Relaxed structures: CrPS3Te

Sheets with different numbers of (001) layers were taken from layered CrPS3Te, stacked as in the bulk. Indices refer to the conventional cell of the ordered crystal (C2/m). Each sheet stands free in vacuum, and its atoms and in-plane lattice relaxed.

CrPS3Te (C2/m), spin-polarized, relaxed in rVV10:
{"group": "C2/m", "cell": {"a": 11.93, "b": 7.719, "c": 6.155, "beta": 91.03}, "sites": [["Cr", "4g", 0, 0.2309, 0], ["P", "4i", 0.195, 0, 0.1583], ["S", "4i", 0.1186, 0, 0.8445], ["S", "8j", 0.1368, 0.2262, 0.2916], ["Te", "4i", 0.0942, 0.5, 0.7696]]}

A sheet of CrPS3Te (C2/m), 1 layer, spin-polarized, relaxed in r2SCAN+rVV10:
12
Lattice="7.0001 -0.0125 0 -2.88 6.3802 0 0 0 16.5873" pbc="T T F"
S -0.37 2.291 6.477
S 1.878 5.766 6.477
Te 3.05 2.543 6.872
P 5.11 1.211 7.28
S -1.671 5.598 7.386
Cr 0.957 1.479 8.294
Cr 3.163 4.888 8.294
S 5.791 0.77 9.201
P -0.989 5.157 9.308
Te 1.07 3.825 9.715
S 2.242 0.601 10.11
S 4.49 4.076 10.11

A sheet of CrPS3Te (C2/m), 1 layer, spin-polarized, relaxed in rVV10:
12
Lattice="7.0722 -0.0295 0 -2.9251 6.439 0 0 0 16.5873" pbc="T T F"
S -0.368 2.318 6.468
S 1.882 5.795 6.468
Te 3.049 2.574 6.838
P 5.147 1.216 7.266
S -1.706 5.65 7.379
Cr 0.965 1.492 8.294
Cr 3.182 4.918 8.294
S 5.853 0.759 9.208
P -1 5.194 9.322
Te 1.098 3.836 9.749
S 2.265 0.614 10.12
S 4.515 4.091 10.12

A sheet of CrPS3Te (C2/m), 2 layers, spin-polarized, relaxed in r2SCAN+rVV10:
24
Lattice="7.0064 0.0055 0 -2.8662 6.3934 0 0 0 22.7372" pbc="T T F"
S -0.366 2.289 6.411
S 1.902 5.794 6.411
Te 3.063 2.557 6.814
P 5.123 1.224 7.218
S -1.657 5.611 7.304
Cr 0.964 1.477 8.224
Cr 3.188 4.914 8.224
S 5.804 0.784 9.14
P -0.966 5.164 9.221
Te 1.095 3.83 9.62
S 2.25 0.591 10.037
S 4.523 4.104 10.037
S -0.475 2.354 12.701
S 1.798 5.868 12.701
Te 2.953 2.628 13.117
P 5.015 1.294 13.516
S -1.756 5.675 13.597
Cr 0.86 1.544 14.513
Cr 3.084 4.981 14.513
S 5.705 0.848 15.434
P -1.075 5.234 15.519
Te 0.985 3.902 15.924
S 2.146 0.664 16.326
S 4.414 4.169 16.326

A sheet of CrPS3Te (C2/m), 2 layers, spin-polarized, relaxed in rVV10:
24
Lattice="7.0885 -0.0134 0 -2.9171 6.4605 0 0 0 22.7372" pbc="T T F"
S -0.365 2.318 6.453
S 1.907 5.83 6.453
Te 3.071 2.586 6.824
P 5.171 1.227 7.256
S -1.699 5.672 7.328
Cr 0.978 1.487 8.267
Cr 3.215 4.946 8.267
S 5.883 0.766 9.196
P -0.972 5.202 9.26
Te 1.13 3.842 9.695
S 2.288 0.594 10.077
S 4.567 4.117 10.077
S -0.489 2.391 12.66
S 1.79 5.913 12.66
Te 2.948 2.666 13.043
P 5.05 1.306 13.477
S -1.805 5.741 13.541
Cr 0.863 1.562 14.47
Cr 3.1 5.02 14.47
S 5.777 0.835 15.41
P -1.093 5.281 15.481
Te 1.007 3.921 15.913
S 2.171 0.678 16.285
S 4.443 4.189 16.285
